Computed properties of TaSi5C6 (P-4m2)

This crystal was built from SnSi5C6 (P-4m2; itself made from SiC by substitution) by replacing Sn by Ta.

How was it computed?
We optimised the atoms and lattice with plane-wave r2SCAN in VASP, keeping the symmetry. For comparison we relaxed it with PBEsol (VASP) and the machine-learned potential PET-MAD-S 1.6.

Computing times, on virtual CPUs of a shared Intel Xeon server
Method | k-points | One run
r2SCAN (VASP) | 10×10×2 | 3.7 min on 1 CPU
PBEsol (VASP) | 10×10×2 | 89 s on 1 CPU
SCAN (VASP) | 10×10×2 | 5.1 min on 1 CPU
HLE17 (VASP) | 10×10×2 | 3.4 min on 1 CPU
PET-MAD-S 1.6 | n/a | under 1 s on 1 CPU
One run is the wall time to compute the 12-atom cell from scratch, at fixed geometry with those k-points, plus any analysis of its bands, orbitals and charges, which differs between methods.

The formation energy's elemental references include diamond-cubic C. The density of states is a broadened average over interpolated bands, and can be 20% or more from the value at the Fermi level itself.

What does the calculation predict?
Property | Method and value
Formation energy (eV/atom) | r2SCAN gives −0.177, PBEsol gives −0.090, PET-MAD-S 1.6 gives −0.215
Volume per atom (Å³) | r2SCAN gives 10.99, PBEsol gives 10.97, PET-MAD-S 1.6 gives 10.96
Bulk modulus (GPa) | r2SCAN gives 220, PBEsol gives 216, PET-MAD-S 1.6 gives 208
Density of states within 0.4 eV of E_F (states/eV per atom) | r2SCAN gives 0.20, PBEsol gives 0.19
Shear modulus (GPa) | r2SCAN gives 136, PBEsol gives 123, PET-MAD-S 1.6 gives 130

It has no band gap in r2SCAN, and the states at the Fermi level are mainly Ta d.

What is known of its stability?
At 0 K, PBEsol finds no imaginary vibration at the zone centre.

Where are the atoms?
The crystal is tetragonal (P-4m2). Its primitive cell in extended XYZ format, in Å:
12
Lattice="3.124 0 0 0 3.124 0 0 0 13.5161" pbc="T T T"
C 1.562 0 12.438
C 0 1.562 1.078
C 1.562 0 3.236
C 0 1.562 5.406
C 1.562 0 8.11
C 0 1.562 10.28
Si 1.562 1.562 2.153
Si 0 0 4.33
Si 0 0 9.186
Si 1.562 1.562 11.363
Si 0 0 0
Ta 1.562 1.562 6.758